Computed properties of BeZnSiGeAs4 (C2)

BeZnSiGeAs4 was built from BeZnGe2As4 (I-4) by replacing 50% of the Ge by Si in an ordered pattern, then rearranging the Be and Zn atoms into a pattern of space group C2.

The geometry is from HSE06 (VASP, 500 eV cutoff) under symmetry constraints. Values from r2SCAN (VASP) follow a separate relaxation.

Computing times, on virtual CPUs of a shared Intel Xeon server
Method | k-points | One run
HSE06 (VASP) | 2×2×2 | not given
r2SCAN (VASP) | 3×3×3 | not given
GLLB-SC (GPAW) | 3×3×3 | 2.9 min on 2 CPUs
Hartree-Fock (VASP) | 2×2×2 | not given
G0W0@r2SCAN (VASP) | 2×2×1 | not given
evGW0@r2SCAN (VASP) | 2×2×1 | not given
One run is the wall time to compute the 24-atom cell from scratch, at fixed geometry with those k-points, plus any analysis of its bands, orbitals and charges, which differs between methods. Semilocal runs correct the energies, forces and stresses of HSE06 (VASP) for a coarse k-mesh, and a single run's time leaves them out.

The HSE06 k-mesh is coarse, which can put its gap about 0.1 eV off.

data_BeZnSiGeAs4
_symmetry_space_group_name_H-M 'C2'
_symmetry_Int_Tables_number 5
_cell_length_a 7.783
_cell_length_b 10.901
_cell_length_c 12.319
_cell_angle_alpha 90
_cell_angle_beta 108.4
_cell_angle_gamma 90
loop_
_atom_site_label
_atom_site_fract_x
_atom_site_fract_y
_atom_site_fract_z
Be1 0 0.9985 0
Zn1 0.1623 0.4998 0.3317
Be2 0.3334 0.2491 0.1641
Zn2 0 0.2501 0.5
Si1 0 0.4984 0
Si2 0.1594 0.0011 0.322
Ge1 0.3286 0.7496 0.1556
Ge2 0 0.7516 0.5
As1 0.0946 0.3698 0.1614
As2 0.2547 0.3823 0.5101
As3 0.0662 0.8751 0.1562
As4 0.2508 0.1182 0.0132
As5 0.4043 0.1305 0.3235
As6 0.0824 0.1253 0.6732

Method | Band gap (eV) | Formation energy (eV/atom) | Volume per atom (Å³)
HSE06 | 1.46 | −0.268 | 20.66
r2SCAN | 1.00 | −0.254 | 20.68

In HSE06 the gap is indirect; the valence edge is mainly As p; the conduction edge is mainly As p and Ge s. The self-consistent evGW0@r2SCAN in the program VASP gives a band gap of 1.41 eV. Hartree-Fock typically makes a semiconductor's gap 5.9 eV too wide. Hartree-Fock in the program VASP disagrees on the band gap, giving 6.85 eV.

At 0 K, the machine-learned potential SevenNet-0+D3(BJ) finds no imaginary vibration at the zone centre.